Relaxed structures: Sr2VO4

The outermost plane of Sr on both faces of a (001) film of Sr2VO4 was replaced by Ca, Ba or Pb. The film has 14 atoms in its cell. They relaxed, at the in-plane lattice that an earlier step gave it.

A (001) film of Sr2VO4, about 13 Å thick, spin-polarized, relaxed in PBEsol (VASP):
14
Lattice="3.7776 0 0 0 3.7776 0 0 0 23.2473" pbc="T T F"
O 1.889 1.889 6.5
Sr 0 0 6.662
O 1.889 0 8.459
O 0 1.889 8.459
V 1.889 1.889 8.452
Sr 0 0 10.317
O 1.889 1.889 10.458
O 0 0 12.789
Sr 1.889 1.889 12.93
V 0 0 14.795
O 1.889 0 14.788
O 0 1.889 14.788
Sr 1.889 1.889 16.585
O 0 0 16.747

A (001) film of Sr2VO4, about 13 Å thick, with Ca for the outermost Sr, spin-polarized, relaxed in PBEsol (VASP):
14
Lattice="3.7776 0 0 0 3.7776 0 0 0 23.2074" pbc="T T F"
O 1.889 1.889 6.512
Ca 0 0 6.816
O 1.889 0 8.416
O 0 1.889 8.416
V 1.889 1.889 8.404
Sr 0 0 10.307
O 1.889 1.889 10.435
O 0 0 12.773
Sr 1.889 1.889 12.901
V 0 0 14.803
O 1.889 0 14.791
O 0 1.889 14.791
Ca 1.889 1.889 16.392
O 0 0 16.695

A (001) film of Sr2VO4, about 13 Å thick, with Ba for the outermost Sr, spin-polarized, relaxed in PBEsol (VASP):
14
Lattice="3.7776 0 0 0 3.7776 0 0 0 23.2074" pbc="T T F"
Ba 0 0 6.471
O 1.889 1.889 6.474
V 1.889 1.889 8.449
O 1.889 0 8.452
O 0 1.889 8.452
Sr 0 0 10.29
O 1.889 1.889 10.441
O 0 0 12.767
Sr 1.889 1.889 12.917
V 0 0 14.758
O 1.889 0 14.756
O 0 1.889 14.756
O 0 0 16.733
Ba 1.889 1.889 16.737

A (001) film of Sr2VO4, about 13 Å thick, with Pb for the outermost Sr, spin-polarized, relaxed in PBEsol (VASP):
14
Lattice="3.7776 0 0 0 3.7776 0 0 0 23.2074" pbc="T T F"
Pb 0 0 6.545
O 1.889 1.889 6.518
O 1.889 0 8.44
O 0 1.889 8.44
V 1.889 1.889 8.437
Sr 0 0 10.292
O 1.889 1.889 10.443
O 0 0 12.764
Sr 1.889 1.889 12.916
V 0 0 14.771
O 1.889 0 14.767
O 0 1.889 14.767
O 0 0 16.689
Pb 1.889 1.889 16.663
